Relaxed structures: HfTi5C4

Hydrostatic pressure was applied to HfTi5C4. The atoms and the lattice relaxed at each pressure.

HfTi5C4 (P3m1), unstable to distortion according to a learned potential, relaxed in PBEsol (our DFT code):
{"group": "P3m1", "cell": {"a": 3.08, "c": 15.191}, "sites": [["C", "1a", 0, 0, 0.5875], ["C", "1a", 0, 0, 0.9104], ["C", "1c", "2/3", "1/3", 0.077], ["C", "1c", "2/3", "1/3", 0.4193], ["Hf", "1a", 0, 0, 0.158], ["Ti", "1a", 0, 0, 0.3506], ["Ti", "1b", "1/3", "2/3", 0.5033], ["Ti", "1b", "1/3", "2/3", 0.9954], ["Ti", "1c", "2/3", "1/3", 0.656], ["Ti", "1c", "2/3", "1/3", 0.8424]]}

HfTi5C4 (P3m1), unstable to distortion according to a learned potential, relaxed in r2SCAN+SOC (our DFT code):
{"group": "P3m1", "cell": {"a": 3.101, "c": 15.319}, "sites": [["C", "1a", 0, 0, 0.5876], ["C", "1a", 0, 0, 0.9104], ["C", "1c", "2/3", "1/3", 0.0777], ["C", "1c", "2/3", "1/3", 0.4187], ["Hf", "1a", 0, 0, 0.1577], ["Ti", "1a", 0, 0, 0.3506], ["Ti", "1b", "1/3", "2/3", 0.503], ["Ti", "1b", "1/3", "2/3", 0.9959], ["Ti", "1c", "2/3", "1/3", 0.6556], ["Ti", "1c", "2/3", "1/3", 0.8429]]}

HfTi5C4 (P3m1), unstable to distortion according to a learned potential, relaxed in OFR2 (VASP):
{"group": "P3m1", "cell": {"a": 3.093, "c": 15.284}, "sites": [["C", "1a", 0, 0, 0.5876], ["C", "1a", 0, 0, 0.9104], ["C", "1c", "2/3", "1/3", 0.0773], ["C", "1c", "2/3", "1/3", 0.4189], ["Hf", "1a", 0, 0, 0.158], ["Ti", "1a", 0, 0, 0.3503], ["Ti", "1b", "1/3", "2/3", 0.5031], ["Ti", "1b", "1/3", "2/3", 0.9958], ["Ti", "1c", "2/3", "1/3", 0.656], ["Ti", "1c", "2/3", "1/3", 0.8425]]}

HfTi5C4 (P3m1), unstable to distortion according to a learned potential, relaxed in HSE06 (our DFT code):
{"group": "P3m1", "cell": {"a": 3.086, "c": 15.315}, "sites": [["C", "1a", 0, 0, 0.5875], ["C", "1a", 0, 0, 0.9104], ["C", "1c", "2/3", "1/3", 0.0764], ["C", "1c", "2/3", "1/3", 0.4193], ["Hf", "1a", 0, 0, 0.1572], ["Ti", "1a", 0, 0, 0.3518], ["Ti", "1b", "1/3", "2/3", 0.5032], ["Ti", "1b", "1/3", "2/3", 0.9959], ["Ti", "1c", "2/3", "1/3", 0.6548], ["Ti", "1c", "2/3", "1/3", 0.8436]]}

HfTi5C4 (P3m1), at 4 GPa, relaxed in r2SCAN (our DFT code):
{"group": "P3m1", "cell": {"a": 3.078, "c": 15.161}, "sites": [["C", "1a", 0, 0, 0.5882], ["C", "1a", 0, 0, 0.9098], ["C", "1c", "2/3", "1/3", 0.0778], ["C", "1c", "2/3", "1/3", 0.4185], ["Hf", "1a", 0, 0, 0.159], ["Ti", "1a", 0, 0, 0.3495], ["Ti", "1b", "1/3", "2/3", 0.5032], ["Ti", "1b", "1/3", "2/3", 0.9956], ["Ti", "1c", "2/3", "1/3", 0.6571], ["Ti", "1c", "2/3", "1/3", 0.8414]]}

HfTi5C4 (P3m1), at 4 GPa, relaxed in PBEsol (our DFT code):
{"group": "P3m1", "cell": {"a": 3.057, "c": 15.035}, "sites": [["C", "1a", 0, 0, 0.5881], ["C", "1a", 0, 0, 0.9098], ["C", "1c", "2/3", "1/3", 0.0772], ["C", "1c", "2/3", "1/3", 0.419], ["Hf", "1a", 0, 0, 0.1593], ["Ti", "1a", 0, 0, 0.3495], ["Ti", "1b", "1/3", "2/3", 0.5034], ["Ti", "1b", "1/3", "2/3", 0.9952], ["Ti", "1c", "2/3", "1/3", 0.6575], ["Ti", "1c", "2/3", "1/3", 0.8409]]}

HfTi5C4 (P3m1), at 4 GPa, relaxed in r2SCAN+SOC (our DFT code):
{"group": "P3m1", "cell": {"a": 3.078, "c": 15.157}, "sites": [["C", "1a", 0, 0, 0.5881], ["C", "1a", 0, 0, 0.9099], ["C", "1c", "2/3", "1/3", 0.0779], ["C", "1c", "2/3", "1/3", 0.4184], ["Hf", "1a", 0, 0, 0.159], ["Ti", "1a", 0, 0, 0.3493], ["Ti", "1b", "1/3", "2/3", 0.5031], ["Ti", "1b", "1/3", "2/3", 0.9957], ["Ti", "1c", "2/3", "1/3", 0.6571], ["Ti", "1c", "2/3", "1/3", 0.8414]]}

HfTi5C4 (P3m1), at 4 GPa, relaxed in OFR2 (VASP):
{"group": "P3m1", "cell": {"a": 3.07, "c": 15.128}, "sites": [["C", "1a", 0, 0, 0.5881], ["C", "1a", 0, 0, 0.9099], ["C", "1c", "2/3", "1/3", 0.0775], ["C", "1c", "2/3", "1/3", 0.4187], ["Hf", "1a", 0, 0, 0.1593], ["Ti", "1a", 0, 0, 0.3492], ["Ti", "1b", "1/3", "2/3", 0.5032], ["Ti", "1b", "1/3", "2/3", 0.9957], ["Ti", "1c", "2/3", "1/3", 0.6575], ["Ti", "1c", "2/3", "1/3", 0.841]]}

HfTi5C4 (P3m1), at 4 GPa, relaxed in HSE06 (our DFT code):
{"group": "P3m1", "cell": {"a": 3.063, "c": 15.156}, "sites": [["C", "1a", 0, 0, 0.588], ["C", "1a", 0, 0, 0.9099], ["C", "1c", "2/3", "1/3", 0.0766], ["C", "1c", "2/3", "1/3", 0.419], ["Hf", "1a", 0, 0, 0.1586], ["Ti", "1a", 0, 0, 0.3505], ["Ti", "1b", "1/3", "2/3", 0.5034], ["Ti", "1b", "1/3", "2/3", 0.9957], ["Ti", "1c", "2/3", "1/3", 0.6564], ["Ti", "1c", "2/3", "1/3", 0.842]]}

HfTi5C4 (P3m1), at 8 GPa, relaxed in r2SCAN (our DFT code):
{"group": "P3m1", "cell": {"a": 3.057, "c": 15.019}, "sites": [["C", "1a", 0, 0, 0.5886], ["C", "1a", 0, 0, 0.9093], ["C", "1c", "2/3", "1/3", 0.0779], ["C", "1c", "2/3", "1/3", 0.4183], ["Hf", "1a", 0, 0, 0.1602], ["Ti", "1a", 0, 0, 0.3484], ["Ti", "1b", "1/3", "2/3", 0.5033], ["Ti", "1b", "1/3", "2/3", 0.9955], ["Ti", "1c", "2/3", "1/3", 0.6584], ["Ti", "1c", "2/3", "1/3", 0.84]]}

HfTi5C4 (P3m1), at 8 GPa, relaxed in PBEsol (our DFT code):
{"group": "P3m1", "cell": {"a": 3.036, "c": 14.9}, "sites": [["C", "1a", 0, 0, 0.5886], ["C", "1a", 0, 0, 0.9093], ["C", "1c", "2/3", "1/3", 0.0774], ["C", "1c", "2/3", "1/3", 0.4188], ["Hf", "1a", 0, 0, 0.1605], ["Ti", "1a", 0, 0, 0.3485], ["Ti", "1b", "1/3", "2/3", 0.5035], ["Ti", "1b", "1/3", "2/3", 0.9951], ["Ti", "1c", "2/3", "1/3", 0.6588], ["Ti", "1c", "2/3", "1/3", 0.8395]]}

HfTi5C4 (P3m1), at 8 GPa, relaxed in r2SCAN+SOC (our DFT code):
{"group": "P3m1", "cell": {"a": 3.056, "c": 15.015}, "sites": [["C", "1a", 0, 0, 0.5886], ["C", "1a", 0, 0, 0.9094], ["C", "1c", "2/3", "1/3", 0.0781], ["C", "1c", "2/3", "1/3", 0.4182], ["Hf", "1a", 0, 0, 0.1602], ["Ti", "1a", 0, 0, 0.3482], ["Ti", "1b", "1/3", "2/3", 0.5032], ["Ti", "1b", "1/3", "2/3", 0.9956], ["Ti", "1c", "2/3", "1/3", 0.6584], ["Ti", "1c", "2/3", "1/3", 0.84]]}

HfTi5C4 (P3m1), at 8 GPa, relaxed in OFR2 (VASP):
{"group": "P3m1", "cell": {"a": 3.048, "c": 14.992}, "sites": [["C", "1a", 0, 0, 0.5885], ["C", "1a", 0, 0, 0.9094], ["C", "1c", "2/3", "1/3", 0.0777], ["C", "1c", "2/3", "1/3", 0.4185], ["Hf", "1a", 0, 0, 0.1604], ["Ti", "1a", 0, 0, 0.3481], ["Ti", "1b", "1/3", "2/3", 0.5034], ["Ti", "1b", "1/3", "2/3", 0.9955], ["Ti", "1c", "2/3", "1/3", 0.6588], ["Ti", "1c", "2/3", "1/3", 0.8397]]}

HfTi5C4 (P3m1), at 8 GPa, relaxed in HSE06 (our DFT code):
{"group": "P3m1", "cell": {"a": 3.042, "c": 15.018}, "sites": [["C", "1a", 0, 0, 0.5884], ["C", "1a", 0, 0, 0.9094], ["C", "1c", "2/3", "1/3", 0.0768], ["C", "1c", "2/3", "1/3", 0.4188], ["Hf", "1a", 0, 0, 0.1597], ["Ti", "1a", 0, 0, 0.3494], ["Ti", "1b", "1/3", "2/3", 0.5035], ["Ti", "1b", "1/3", "2/3", 0.9955], ["Ti", "1c", "2/3", "1/3", 0.6577], ["Ti", "1c", "2/3", "1/3", 0.8407]]}

HfTi5C4 (P3m1), at 12 GPa, relaxed in r2SCAN (our DFT code):
{"group": "P3m1", "cell": {"a": 3.037, "c": 14.893}, "sites": [["C", "1a", 0, 0, 0.589], ["C", "1a", 0, 0, 0.9089], ["C", "1c", "2/3", "1/3", 0.0781], ["C", "1c", "2/3", "1/3", 0.4182], ["Hf", "1a", 0, 0, 0.1613], ["Ti", "1a", 0, 0, 0.3474], ["Ti", "1b", "1/3", "2/3", 0.5034], ["Ti", "1b", "1/3", "2/3", 0.9954], ["Ti", "1c", "2/3", "1/3", 0.6596], ["Ti", "1c", "2/3", "1/3", 0.8388]]}

HfTi5C4 (P3m1), at 12 GPa, relaxed in PBEsol (our DFT code):
{"group": "P3m1", "cell": {"a": 3.016, "c": 14.777}, "sites": [["C", "1a", 0, 0, 0.589], ["C", "1a", 0, 0, 0.9088], ["C", "1c", "2/3", "1/3", 0.0776], ["C", "1c", "2/3", "1/3", 0.4186], ["Hf", "1a", 0, 0, 0.1616], ["Ti", "1a", 0, 0, 0.3474], ["Ti", "1b", "1/3", "2/3", 0.5037], ["Ti", "1b", "1/3", "2/3", 0.995], ["Ti", "1c", "2/3", "1/3", 0.6601], ["Ti", "1c", "2/3", "1/3", 0.8382]]}

HfTi5C4 (P3m1), at 12 GPa, relaxed in r2SCAN+SOC (our DFT code):
{"group": "P3m1", "cell": {"a": 3.036, "c": 14.889}, "sites": [["C", "1a", 0, 0, 0.589], ["C", "1a", 0, 0, 0.909], ["C", "1c", "2/3", "1/3", 0.0783], ["C", "1c", "2/3", "1/3", 0.418], ["Hf", "1a", 0, 0, 0.1613], ["Ti", "1a", 0, 0, 0.3473], ["Ti", "1b", "1/3", "2/3", 0.5033], ["Ti", "1b", "1/3", "2/3", 0.9954], ["Ti", "1c", "2/3", "1/3", 0.6596], ["Ti", "1c", "2/3", "1/3", 0.8388]]}

HfTi5C4 (P3m1), at 12 GPa, relaxed in OFR2 (VASP):
{"group": "P3m1", "cell": {"a": 3.028, "c": 14.87}, "sites": [["C", "1a", 0, 0, 0.5889], ["C", "1a", 0, 0, 0.9089], ["C", "1c", "2/3", "1/3", 0.0778], ["C", "1c", "2/3", "1/3", 0.4184], ["Hf", "1a", 0, 0, 0.1615], ["Ti", "1a", 0, 0, 0.3472], ["Ti", "1b", "1/3", "2/3", 0.5035], ["Ti", "1b", "1/3", "2/3", 0.9954], ["Ti", "1c", "2/3", "1/3", 0.6599], ["Ti", "1c", "2/3", "1/3", 0.8385]]}

HfTi5C4 (P3m1), at 12 GPa, relaxed in HSE06 (our DFT code):
{"group": "P3m1", "cell": {"a": 3.024, "c": 14.897}, "sites": [["C", "1a", 0, 0, 0.5888], ["C", "1a", 0, 0, 0.9091], ["C", "1c", "2/3", "1/3", 0.077], ["C", "1c", "2/3", "1/3", 0.4186], ["Hf", "1a", 0, 0, 0.1607], ["Ti", "1a", 0, 0, 0.3485], ["Ti", "1b", "1/3", "2/3", 0.5036], ["Ti", "1b", "1/3", "2/3", 0.9954], ["Ti", "1c", "2/3", "1/3", 0.6588], ["Ti", "1c", "2/3", "1/3", 0.8395]]}

HfTi5C4 (P3m1), at 16 GPa, relaxed in r2SCAN (our DFT code):
{"group": "P3m1", "cell": {"a": 3.018, "c": 14.779}, "sites": [["C", "1a", 0, 0, 0.5894], ["C", "1a", 0, 0, 0.9085], ["C", "1c", "2/3", "1/3", 0.0782], ["C", "1c", "2/3", "1/3", 0.418], ["Hf", "1a", 0, 0, 0.1623], ["Ti", "1a", 0, 0, 0.3465], ["Ti", "1b", "1/3", "2/3", 0.5035], ["Ti", "1b", "1/3", "2/3", 0.9952], ["Ti", "1c", "2/3", "1/3", 0.6608], ["Ti", "1c", "2/3", "1/3", 0.8376]]}

HfTi5C4 (P3m1), at 16 GPa, relaxed in PBEsol (our DFT code):
{"group": "P3m1", "cell": {"a": 2.997, "c": 14.666}, "sites": [["C", "1a", 0, 0, 0.5894], ["C", "1a", 0, 0, 0.9084], ["C", "1c", "2/3", "1/3", 0.0777], ["C", "1c", "2/3", "1/3", 0.4184], ["Hf", "1a", 0, 0, 0.1626], ["Ti", "1a", 0, 0, 0.3466], ["Ti", "1b", "1/3", "2/3", 0.5038], ["Ti", "1b", "1/3", "2/3", 0.9949], ["Ti", "1c", "2/3", "1/3", 0.6612], ["Ti", "1c", "2/3", "1/3", 0.8371]]}

HfTi5C4 (P3m1), at 16 GPa, relaxed in r2SCAN+SOC (our DFT code):
{"group": "P3m1", "cell": {"a": 3.018, "c": 14.774}, "sites": [["C", "1a", 0, 0, 0.5894], ["C", "1a", 0, 0, 0.9086], ["C", "1c", "2/3", "1/3", 0.0784], ["C", "1c", "2/3", "1/3", 0.4179], ["Hf", "1a", 0, 0, 0.1623], ["Ti", "1a", 0, 0, 0.3464], ["Ti", "1b", "1/3", "2/3", 0.5035], ["Ti", "1b", "1/3", "2/3", 0.9953], ["Ti", "1c", "2/3", "1/3", 0.6607], ["Ti", "1c", "2/3", "1/3", 0.8377]]}

HfTi5C4 (P3m1), at 16 GPa, relaxed in OFR2 (VASP):
{"group": "P3m1", "cell": {"a": 3.009, "c": 14.759}, "sites": [["C", "1a", 0, 0, 0.5893], ["C", "1a", 0, 0, 0.9085], ["C", "1c", "2/3", "1/3", 0.0779], ["C", "1c", "2/3", "1/3", 0.4182], ["Hf", "1a", 0, 0, 0.1625], ["Ti", "1a", 0, 0, 0.3463], ["Ti", "1b", "1/3", "2/3", 0.5036], ["Ti", "1b", "1/3", "2/3", 0.9953], ["Ti", "1c", "2/3", "1/3", 0.661], ["Ti", "1c", "2/3", "1/3", 0.8373]]}

HfTi5C4 (P3m1), at 16 GPa, relaxed in HSE06 (our DFT code):
{"group": "P3m1", "cell": {"a": 3.006, "c": 14.786}, "sites": [["C", "1a", 0, 0, 0.5891], ["C", "1a", 0, 0, 0.9087], ["C", "1c", "2/3", "1/3", 0.0771], ["C", "1c", "2/3", "1/3", 0.4185], ["Hf", "1a", 0, 0, 0.1616], ["Ti", "1a", 0, 0, 0.3478], ["Ti", "1b", "1/3", "2/3", 0.5037], ["Ti", "1b", "1/3", "2/3", 0.9953], ["Ti", "1c", "2/3", "1/3", 0.6597], ["Ti", "1c", "2/3", "1/3", 0.8386]]}
